Computed properties of LiMgSb (P4/nmm)

The starting structure is that of MgAgSb (P4/nmm), with Ag replaced by Li.

How was it computed?
The geometry is from PBEsol (our DFT code, 420 eV cutoff) under symmetry constraints. Values from the machine-learned potential PET-OMat-S and r2SCAN (our DFT code) follow a separate relaxation.

Computing times, on virtual CPUs of a shared Intel Xeon (Granite Rapids) server
Method | k-points | One run
PBEsol (our DFT code) | 9×9×5 | 26 s on 1 CPU
r2SCAN (our DFT code) | 9×9×5 | 20 s on 1 CPU
HSE06+D3(BJ) (VASP) | 5×5×3 | not given
PET-OMat-S | n/a | under 1 s on 1 CPU
One run is the wall time to compute the 6-atom cell from scratch, at fixed geometry with those k-points, plus any analysis of its bands, orbitals and charges, which differs between methods.

The density of states is a broadened average over interpolated bands, and can be 20% or more from the value at the Fermi level itself.

Where are the atoms?
{"space_group": "P4/nmm (No. 129, origin choice 1)", "abc_angstrom": [4.213, 4.213, 7.141], "angles": [90, 90, 90], "sites": [["Li", "2a", 0, 0, 0], ["Mg", "2c", 0.5, 0, 0.3453], ["Sb", "2c", 0, 0.5, 0.2555]]}

What does the calculation predict?
Property | Method and value
Formation energy (eV/atom) | PBEsol gives −0.520, PET-OMat-S gives −0.506, r2SCAN gives −0.599
Volume per atom (Å³) | PBEsol gives 21.12, PET-OMat-S gives 21.60, r2SCAN gives 21.53
Bulk modulus (GPa) | PBEsol gives 43, PET-OMat-S gives 41, r2SCAN gives 43
Density of states at E_F (states/eV per atom) | PBEsol gives 0.18, r2SCAN gives 0.13
Shear modulus (GPa) | PBEsol gives 26, PET-OMat-S gives 17, r2SCAN gives 28
Highest phonon at Γ (cm⁻¹) | PBEsol gives 360, PET-OMat-S gives 350, r2SCAN gives 360

It has no band gap in PBEsol, and the states at the Fermi level are mainly Sb p. Local-orbital PBE in the program CP2K has no result, as its relaxation didn't settle in 14 steps.

What has been measured?
A sample of this composition has been made, with a cell that fits F-43m (Beleanu et al., 2011).

What is known of its stability?
At 0 K, PBEsol finds no imaginary vibration at the zone centre.